Relaxed structures: Ni2NF

In Ni2NF, every F atom was replaced by H, Cl or Br. Each began in the structure of Ni2NF, and the atoms and the lattice relaxed within its symmetry.

Ni2NH (P-4m2), held on the lattice of Ni2NF, relaxed in PBEsol (GPAW):
{"group": "P-4m2", "cell": {"a": 2.682, "c": 5.565}, "sites": [["H", "1b", 0.5, 0.5, 0], ["N", "1c", 0.5, 0.5, 0.5], ["Ni", "2g", 0, 0.5, 0.732]]}
